NdNi9Au2 (R-3m)

The starting structure is that of CaMg2Ni9 (R-3m), with Ca replaced by Nd, and Mg replaced by Au.

VASP relaxed the atoms and the lattice in PBE, with PBE PAW potentials (Ni_pv, Nd_3, Au), a 520 eV cutoff, Gaussian smearing of 0.1 eV and 7×7×7 k-points along the computed cell's own vectors. The spins are collinear and spin–orbit coupling is left out, so no moment has an orbital part. An atom's moment is the part within a sphere round it, so the atoms' moments needn't add up to the cell's. In a test, a search of spin orders like the one below ended with antiparallel spins for three in four known antiferromagnets, and with parallel ones for seven in eight ferromagnets.

Computing times, on virtual CPUs of a shared Intel Xeon server
Method | k-points | Work | Runs | Total CPU time
PBE (VASP) | 7×7×7 | 1 cell of 12 atoms, relaxed | 6 | 13 h
A total includes any relaxation, mostly from another method's geometry, and further runs for band edges, spin states, other properties or references, whose cells and meshes can differ.

The 4f electrons of Nd are frozen in the core, as in Nd³⁺, so no computed moment includes theirs. By Hund's rules the free ion has 3.27 μB, from spin and orbit together, and a crystal's field can lower that. The PBE formation energy is against the pure elements, each relaxed by the same method, and has no fitted corrections. In a test on known compounds, such values lay typically 0.05 eV per atom from measured enthalpies, and over 0.18 in one case of ten. It doesn't show whether the crystal is stable against other compounds.

The crystal is trigonal (R-3m). Its 12-atom cell in POSCAR format:
NdNi9Au2
1.0
-4.8932 0 0
2.4466 -4.2376 0
2.4466 1.4125 7.8009
Ni Nd Au
9 1 2
Direct
0.3319 0.4133 0.7452
0.3319 0.9187 0.7452
0.8266 0.4133 0.7452
0.1734 0.5867 0.2548
0.6681 0.5867 0.2548
0.6681 0.0813 0.2548
0 0.5 0.5
0.6687 0.3344 0.0031
0.3313 0.6656 0.9969
0 0 0
0.2881 0.144 0.4321
0.7119 0.856 0.5679

Spin moments in μB, without the 4f electrons of Nd, in the same order of atoms:
PBE: 0.47 0.47 0.47 0.47 0.47 0.47 0.35 0.45 0.45 −0.05 0.01 0.01

Property | Method and value
Net spin moment of the 12-atom cell, without the 4f electrons of Nd | PBE gives 3.81 μB
Formation energy | PBE gives −0.101 eV/atom
Volume | PBE gives 13.48 Å³ per atom

In PBE the state given has parallel spins, and no gap or one of under 0.1 eV. Its spins started with sizes of 1.5 μB on Ni. The crystal was first relaxed from a start with parallel spins, and two other patterns of signs were then tried at that geometry. The first state is the one given. The nearest other had antiparallel spins that cancel, and lay within 1 meV per atom of Ni of it, above or below. So small a difference leaves the true order open. The relaxation kept the symmetry of the atoms and their starting spins. Any distortions of under 0.02 Å were then averaged out.